Computed properties of Sc2Ti6N (Fm-3m)

This crystal was modelled from Sc2Zr6N (Fm-3m) by replacing Zr by Ti.

Structure relaxed by r2SCAN in the program VASP. Also run on that structure: the hybrid HSE06 (VASP) and RPA@r2SCAN (VASP). Relaxed separately: PBEsol (VASP).

Computing times, on virtual CPUs of a shared Intel Xeon server
Method | k-points | One run
r2SCAN (VASP) | 6×6×6 | not given
PBEsol (VASP) | 6×6×6 | not given
MS2 (VASP) | 6×6×6 | not given
rMS-RPBEl (VASP) | 6×6×6 | not given
HSE06 (VASP) | 6×6×6 | not given
RPA@r2SCAN (VASP) | n/a | not given
PBEsol+DMFT (w2dynamics) | 10×10×10 | 13 min on 6 CPUs
One run is the wall time to compute the 9-atom cell from scratch, at fixed geometry with those k-points, plus any analysis of its bands, orbitals and charges, which differs between methods. HSE06 (VASP) takes its exact exchange from every second k-point along each axis. The RPA's time for a cell covers about twenty starts of its program, on the primitive cell and several k-meshes, which count as one run. DMFT's k-points and times are for primitive cells, which can have fewer atoms, and one run covers its bands and all the iterations of its loop.

The RPA's numerical error is about 5 meV per atom in a crystal with a clear gap and 15 in one without, or at times three times that, so it doesn't resolve smaller differences. HSE06 tends to make a metal's bands too wide and its moments too large, so a GGA is often nearer to measurement. The density of states is a broadened average over interpolated bands, and can be 20% or more from the value at the Fermi level itself.

The crystal is cubic (Fm-3m). Its primitive cell in POSCAR format:
Sc2Ti6N
1.0
0 4.2332 4.2332
4.2332 0 4.2332
4.2332 4.2332 0
N Sc Ti
1 2 6
Direct
0 0 0
0.25 0.25 0.25
0.75 0.75 0.75
0.7458 0.2542 0.2542
0.2542 0.7458 0.7458
0.2542 0.7458 0.2542
0.7458 0.2542 0.7458
0.2542 0.2542 0.7458
0.7458 0.7458 0.2542

Property | Method and value
Formation energy (eV/atom) | r2SCAN gives −0.322, PBEsol gives −0.348, RPA@r2SCAN gives −0.299
Volume per atom (Å³) | r2SCAN gives 16.86, PBEsol gives 16.23
Bulk modulus (GPa) | r2SCAN gives 95, PBEsol gives 104
Density of states at E_F (states/eV per atom) | r2SCAN gives 1.19, HSE06 gives 0.88, PBEsol gives 1.25
Shear modulus (GPa) | r2SCAN gives 36, PBEsol gives 44
Debye temperature from elasticity (K) | r2SCAN gives 375, PBEsol gives 414

It has no band gap in r2SCAN, and the states at the Fermi level are mainly Ti d. It has none in HSE06 either. Dynamical mean-field theory (PBEsol+DMFT in w2dynamics; U = 4.6 eV and J = 0.57 eV on Ti d; a static U of 6 eV on N p) describes the paramagnet at 600 K. Such results depend on U and J, and some true Mott insulators stay metals. The paramagnet is a Fermi liquid. It has a mass enhancement of 1.2 and no large unscreened d moment.

At 0 K, PBEsol finds no imaginary vibration at the zone centre.